Monoclinic FeVO4 from first principles

The starting structure is a calculated one from the Open Quantum Materials Database.

How was it computed?
VASP relaxed the cell in r2SCAN, with PBE PAW potentials (O, V_sv, Fe), a 520 eV cutoff, Gaussian smearing of 0.1 eV. That geometry also served for the hybrid HSE06 (VASP). A copy was also relaxed with PBEsol (VASP) and the machine-learned potential SevenNet-l3i5.

Computing times, on virtual CPUs of a shared Intel Xeon server
Method | k-points | One run
r2SCAN (VASP) | 7×6×6 | not given
PBEsol (VASP) | 7×6×6 | not given
HLE17 (VASP) | 7×6×6 | not given
HSE06 (VASP) | 4×3×4 | not given
SevenNet-l3i5 | n/a | 1.4 s on 1 CPU
PBEsol+DMFT (w2dynamics) | 8×8×6 | 21 min on 8 CPUs
One run is the wall time to compute the 12-atom cell from scratch, at fixed geometry with those k-points, plus any analysis of its bands, orbitals and charges, which differs between methods. DMFT's k-points and times are for primitive cells, which can have fewer atoms, and one run covers its bands and all the iterations of its loop.

The spins were started parallel, and another order may lie lower.

Where are the atoms?
The crystal is monoclinic, P2/c (No. 13), with a = 4.490 Å, b = 5.510 Å, c = 4.789 Å, β = 90.5°. Its sites are O 4g (0.241, 0.124, 0.096), 4g (0.279, 0.612, 0.066); V 2f (1/2, 0.320, 1/4); Fe 2e (0, 0.181, 3/4). V has 6 O at 1.74 to 2.09 Å; Fe has 6 O at 1.91 to 2.14 Å.

What is known of its stability?
At 0 K, SevenNet-l3i5 finds no imaginary vibration in a supercell of 48 atoms.

What does the calculation predict?
Property | Method and value
Band gap (eV) | r2SCAN gives 0.83, HSE06 gives 2.32, PBEsol gives 0.00
Formation energy (eV/atom) | r2SCAN gives −2.156, PBEsol gives −1.885
Spin moment per atom (μB) | r2SCAN gives 0.83, HSE06 gives 0.83, PBEsol gives 0.80
Volume per atom (Å³) | r2SCAN gives 9.87, PBEsol gives 9.74, SevenNet-l3i5 gives 10.32
Bulk modulus (GPa) | SevenNet-l3i5 gives 168
Harmonic-mean hole mass (m_e) | r2SCAN gives 0.88

In r2SCAN the valence edge is mainly O p and Fe d; the conduction edge is mainly V d and Fe d. Dynamical mean-field theory (PBEsol+DMFT in w2dynamics; U = 7.2 eV and J = 0.82 eV on Fe d; U = 5.8 eV and J = 0.64 eV on V d; a static U of 8 eV on O p) describes the paramagnet at 600 K. Such results depend on U and J, and a gap is typically 0.6 eV off. The paramagnet is an insulator, whose states are 53% V and Fe d just below the gap and 80% just above. It has a gap of about 1.5 eV and unscreened d moments of up to 4.6 μB.